Relaxed structures: La2Mn2O3Se2

A uniaxial stress strained La2Mn2O3Se2 along [100]. Positive strain is tensile. The atoms and the rest of the lattice relaxed, so that the only stress is the imposed one.

La2Mn2O3Se2 (I4/mmm), spin-polarized, relaxed in r2SCAN:
{"group": "I4/mmm", "cell": {"a": 4.11, "c": 19.148}, "sites": [["La", "4e", 0, 0, 0.3133], ["Mn", "4c", 0, 0.5, 0], ["O", "2b", 0, 0, 0.5], ["O", "4d", 0, 0.5, 0.25], ["Se", "4e", 0, 0, 0.0989]]}

La2Mn2O3Se2 (I4/mmm), spin-polarized, relaxed in PBEsol:
{"group": "I4/mmm", "cell": {"a": 4.039, "c": 18.879}, "sites": [["La", "4e", 0, 0, 0.3146], ["Mn", "4c", 0, 0.5, 0], ["O", "2b", 0, 0, 0.5], ["O", "4d", 0, 0.5, 0.25], ["Se", "4e", 0, 0, 0.0986]]}

La2Mn2O3Se2 (I4/mmm), -1% uniaxial strain along [100], spin-polarized, relaxed in r2SCAN:
{"group": "Immm", "cell": {"a": 4.069, "b": 4.123, "c": 19.232}, "sites": [["La", "4i", 0, 0, 0.3134], ["Mn", "2b", 0, 0.5, 0.5], ["Mn", "2d", 0, 0.5, 0], ["O", "2c", 0, 0, 0.5], ["O", "4j", 0, 0.5, 0.2503], ["Se", "4i", 0, 0, 0.0989]]}

La2Mn2O3Se2 (I4/mmm), -1% uniaxial strain along [100], spin-polarized, relaxed in PBEsol:
{"group": "Immm", "cell": {"a": 3.999, "b": 4.051, "c": 18.962}, "sites": [["La", "4i", 0, 0, 0.3147], ["Mn", "2b", 0, 0.5, 0.5], ["Mn", "2d", 0, 0.5, 0], ["O", "2c", 0, 0, 0.5], ["O", "4j", 0, 0.5, 0.2504], ["Se", "4i", 0, 0, 0.0985]]}

La2Mn2O3Se2 (I4/mmm), -2% uniaxial strain along [100], spin-polarized, relaxed in r2SCAN:
{"group": "Immm", "cell": {"a": 4.028, "b": 4.136, "c": 19.308}, "sites": [["La", "4i", 0, 0, 0.3135], ["Mn", "2b", 0, 0.5, 0.5], ["Mn", "2d", 0, 0.5, 0], ["O", "2c", 0, 0, 0.5], ["O", "4j", 0, 0.5, 0.2506], ["Se", "4i", 0, 0, 0.0988]]}

La2Mn2O3Se2 (I4/mmm), -2% uniaxial strain along [100], spin-polarized, relaxed in PBEsol:
{"group": "Immm", "cell": {"a": 3.958, "b": 4.063, "c": 19.044}, "sites": [["La", "4i", 0, 0, 0.3147], ["Mn", "2b", 0, 0.5, 0.5], ["Mn", "2d", 0, 0.5, 0], ["O", "2c", 0, 0, 0.5], ["O", "4j", 0, 0.5, 0.2508], ["Se", "4i", 0, 0, 0.0984]]}

La2Mn2O3Se2 (I4/mmm), -3% uniaxial strain along [100], spin-polarized, relaxed in r2SCAN:
{"group": "Immm", "cell": {"a": 3.987, "b": 4.15, "c": 19.385}, "sites": [["La", "4i", 0, 0, 0.3135], ["Mn", "2b", 0, 0.5, 0.5], ["Mn", "2d", 0, 0.5, 0], ["O", "2c", 0, 0, 0.5], ["O", "4j", 0, 0.5, 0.2509], ["Se", "4i", 0, 0, 0.0988]]}

La2Mn2O3Se2 (I4/mmm), -3% uniaxial strain along [100], spin-polarized, relaxed in PBEsol:
{"group": "Immm", "cell": {"a": 3.918, "b": 4.074, "c": 19.122}, "sites": [["La", "4i", 0, 0, 0.3148], ["Mn", "2b", 0, 0.5, 0.5], ["Mn", "2d", 0, 0.5, 0], ["O", "2c", 0, 0, 0.5], ["O", "4j", 0, 0.5, 0.2513], ["Se", "4i", 0, 0, 0.0983]]}

La2Mn2O3Se2 (I4/mmm), -3% uniaxial strain along [100], other dimensions held, spin-polarized, relaxed in r2SCAN:
{"group": "Immm", "cell": {"a": 3.987, "b": 4.11, "c": 19.153}, "sites": [["La", "4i", 0, 0, 0.3143], ["Mn", "2b", 0, 0.5, 0.5], ["Mn", "2d", 0, 0.5, 0], ["O", "2c", 0, 0, 0.5], ["O", "4j", 0, 0.5, 0.2508], ["Se", "4i", 0, 0, 0.0991]]}

La2Mn2O3Se2 (I4/mmm), -3% uniaxial strain along [100], other dimensions held, spin-polarized, relaxed in PBEsol:
{"group": "Immm", "cell": {"a": 3.918, "b": 4.039, "c": 18.879}, "sites": [["La", "4i", 0, 0, 0.3157], ["Mn", "2b", 0, 0.5, 0.5], ["Mn", "2d", 0, 0.5, 0], ["O", "2c", 0, 0, 0.5], ["O", "4j", 0, 0.5, 0.2511], ["Se", "4i", 0, 0, 0.0984]]}
